Relaxed structures: HfPdCuGa

In HfPdCuGa, every Cu atom was replaced by Ni, Ag or Au. Each began in the structure of HfPdCuGa, and the atoms and the lattice relaxed within its symmetry.

HfPdCuGa (F-43m), relaxed in vdW-DF2 (VASP):
{"group": "F-43m", "cell": {"a": 6.489}, "sites": [["Cu", "4d", 0.25, 0.25, 0.75], ["Ga", "4b", 0, 0, 0.5], ["Hf", "4a", 0, 0, 0], ["Pd", "4c", 0.25, 0.25, 0.25]]}

HfPdCuGa (F-43m), relaxed in r2SCAN+rVV10 (our DFT code):
{"group": "F-43m", "cell": {"a": 6.248}, "sites": [["Cu", "4d", 0.25, 0.25, 0.75], ["Ga", "4b", 0, 0, 0.5], ["Hf", "4a", 0, 0, 0], ["Pd", "4c", 0.25, 0.25, 0.25]]}

HfPdCuGa (F-43m), relaxed in LDA (SIESTA):
{"group": "F-43m", "cell": {"a": 6.171}, "sites": [["Cu", "4d", 0.25, 0.25, 0.75], ["Ga", "4b", 0, 0, 0.5], ["Hf", "4a", 0, 0, 0], ["Pd", "4c", 0.25, 0.25, 0.25]]}

HfPdNiGa (F-43m), relaxed in vdW-DF2 (VASP):
{"group": "F-43m", "cell": {"a": 6.425}, "sites": [["Ga", "4b", 0, 0, 0.5], ["Hf", "4a", 0, 0, 0], ["Ni", "4d", 0.25, 0.25, 0.75], ["Pd", "4c", 0.25, 0.25, 0.25]]}

HfPdNiGa (F-43m), relaxed in r2SCAN+rVV10 (our DFT code):
{"group": "F-43m", "cell": {"a": 6.196}, "sites": [["Ga", "4b", 0, 0, 0.5], ["Hf", "4a", 0, 0, 0], ["Ni", "4d", 0.25, 0.25, 0.75], ["Pd", "4c", 0.25, 0.25, 0.25]]}

HfPdAgGa (F-43m), unstable to distortion according to a learned potential, relaxed in PBEsol (our DFT code):
{"group": "F-43m", "cell": {"a": 6.418}, "sites": [["Ag", "4d", 0.25, 0.25, 0.75], ["Ga", "4b", 0, 0, 0.5], ["Hf", "4a", 0, 0, 0], ["Pd", "4c", 0.25, 0.25, 0.25]]}

HfPdAgGa (F-43m), unstable to distortion according to a learned potential, relaxed in vdW-DF2 (VASP):
{"group": "F-43m", "cell": {"a": 6.688}, "sites": [["Ag", "4d", 0.25, 0.25, 0.75], ["Ga", "4b", 0, 0, 0.5], ["Hf", "4a", 0, 0, 0], ["Pd", "4c", 0.25, 0.25, 0.25]]}

HfPdAgGa (F-43m), unstable to distortion according to a learned potential, relaxed in r2SCAN+rVV10 (our DFT code):
{"group": "F-43m", "cell": {"a": 6.429}, "sites": [["Ag", "4d", 0.25, 0.25, 0.75], ["Ga", "4b", 0, 0, 0.5], ["Hf", "4a", 0, 0, 0], ["Pd", "4c", 0.25, 0.25, 0.25]]}

HfPdAgGa (F-43m), unstable to distortion according to a learned potential, relaxed in LDA (SIESTA):
{"group": "F-43m", "cell": {"a": 6.348}, "sites": [["Ag", "4d", 0.25, 0.25, 0.75], ["Ga", "4b", 0, 0, 0.5], ["Hf", "4a", 0, 0, 0], ["Pd", "4c", 0.25, 0.25, 0.25]]}

HfPdAuGa (F-43m), unstable to distortion according to a learned potential, relaxed in PBEsol (our DFT code):
{"group": "F-43m", "cell": {"a": 6.443}, "sites": [["Au", "4d", 0.25, 0.25, 0.75], ["Ga", "4b", 0, 0, 0.5], ["Hf", "4a", 0, 0, 0], ["Pd", "4c", 0.25, 0.25, 0.25]]}

HfPdAuGa (F-43m), unstable to distortion according to a learned potential, relaxed in vdW-DF2 (VASP):
{"group": "F-43m", "cell": {"a": 6.721}, "sites": [["Au", "4d", 0.25, 0.25, 0.75], ["Ga", "4b", 0, 0, 0.5], ["Hf", "4a", 0, 0, 0], ["Pd", "4c", 0.25, 0.25, 0.25]]}

HfPdAuGa (F-43m), unstable to distortion according to a learned potential, relaxed in r2SCAN+rVV10 (our DFT code):
{"group": "F-43m", "cell": {"a": 6.452}, "sites": [["Au", "4d", 0.25, 0.25, 0.75], ["Ga", "4b", 0, 0, 0.5], ["Hf", "4a", 0, 0, 0], ["Pd", "4c", 0.25, 0.25, 0.25]]}

HfPdAuGa (F-43m), unstable to distortion according to a learned potential, relaxed in LDA (SIESTA):
{"group": "F-43m", "cell": {"a": 6.376}, "sites": [["Au", "4d", 0.25, 0.25, 0.75], ["Ga", "4b", 0, 0, 0.5], ["Hf", "4a", 0, 0, 0], ["Pd", "4c", 0.25, 0.25, 0.25]]}

HfPdAgGa (F-43m), held on the lattice of HfPdCuGa, relaxed in r2SCAN (our DFT code):
{"group": "F-43m", "cell": {"a": 6.272}, "sites": [["Ag", "4d", 0.25, 0.25, 0.75], ["Ga", "4b", 0, 0, 0.5], ["Hf", "4a", 0, 0, 0], ["Pd", "4c", 0.25, 0.25, 0.25]]}

HfPdAgGa (F-43m), held on the lattice of HfPdCuGa, relaxed in PBEsol (our DFT code):
{"group": "F-43m", "cell": {"a": 6.241}, "sites": [["Ag", "4d", 0.25, 0.25, 0.75], ["Ga", "4b", 0, 0, 0.5], ["Hf", "4a", 0, 0, 0], ["Pd", "4c", 0.25, 0.25, 0.25]]}

HfPdAgGa (F-43m), held on the lattice of HfPdCuGa, relaxed in vdW-DF2 (VASP):
{"group": "F-43m", "cell": {"a": 6.489}, "sites": [["Ag", "4d", 0.25, 0.25, 0.75], ["Ga", "4b", 0, 0, 0.5], ["Hf", "4a", 0, 0, 0], ["Pd", "4c", 0.25, 0.25, 0.25]]}

HfPdAgGa (F-43m), held on the lattice of HfPdCuGa, relaxed in r2SCAN+rVV10 (our DFT code):
{"group": "F-43m", "cell": {"a": 6.248}, "sites": [["Ag", "4d", 0.25, 0.25, 0.75], ["Ga", "4b", 0, 0, 0.5], ["Hf", "4a", 0, 0, 0], ["Pd", "4c", 0.25, 0.25, 0.25]]}

HfPdAgGa (F-43m), held on the lattice of HfPdCuGa, relaxed in LDA (SIESTA):
{"group": "F-43m", "cell": {"a": 6.171}, "sites": [["Ag", "4d", 0.25, 0.25, 0.75], ["Ga", "4b", 0, 0, 0.5], ["Hf", "4a", 0, 0, 0], ["Pd", "4c", 0.25, 0.25, 0.25]]}
